LaYScAlO6 (I-4)

This crystal was built from La2ScAlO6 (I4/m; itself made from LaAlO3 by substitution) by replacing 50% of the La by Bi in an ordered pattern, then replacing Bi by Y.

Method
We optimised the atoms and lattice with plane-wave PBEsol in VASP, keeping the symmetry. We then ran rSCAN (GPAW) on the result. For comparison we relaxed it with the machine-learned potential SevenNet-l3i5.

Computing times, on virtual CPUs of a shared server
Method | k-points | One run
PBEsol (VASP) | 6×6×6 | not given
rSCAN (GPAW) | 6×6×6 | 56 min on 2 CPUs
SevenNet-l3i5 | n/a | under 1 s on 1 CPU
One run is the wall time to compute the 10-atom cell from scratch, at fixed geometry with those k-points, plus any analysis of its bands, orbitals and charges, which differs between methods.

A machine-learned potential finds that this structure, once disturbed, distorts and gains at least 52 meV per atom.

Structure
data_LaYScAlO6
_symmetry_space_group_name_H-M 'I-4'
_symmetry_Int_Tables_number 82
_cell_length_a 5.434
_cell_length_b 5.434
_cell_length_c 7.759
_cell_angle_alpha 90
_cell_angle_beta 90
_cell_angle_gamma 90
loop_
_atom_site_label
_atom_site_fract_x
_atom_site_fract_y
_atom_site_fract_z
O1 0.1931 0.6725 0.0131
O2 0 0 0.2603
Al1 0 0 0.5
Sc1 0 0 0
Y1 0 0.5 0.25
La1 0.5 0 0.25

Y has 4 O at 2.31 Å.

Properties
Property | Method and value
Band gap (eV) | PBEsol gives 3.50, rSCAN gives 4.05
Formation energy (eV/atom) | PBEsol gives −3.486, SevenNet-l3i5 gives −3.343
Volume per atom (Å³) | PBEsol gives 11.46, SevenNet-l3i5 gives 11.87
Harmonic-mean electron mass (m_e) | PBEsol gives 0.792
Harmonic-mean hole mass (m_e) | PBEsol gives 1.10

In PBEsol the gap is direct; the valence edge is mainly O p; the conduction edge is mainly Y d and La d.

Stability
At 0 K, SevenNet-l3i5 finds it unstable, with imaginary vibration at the zone centre (down to 174i cm⁻¹).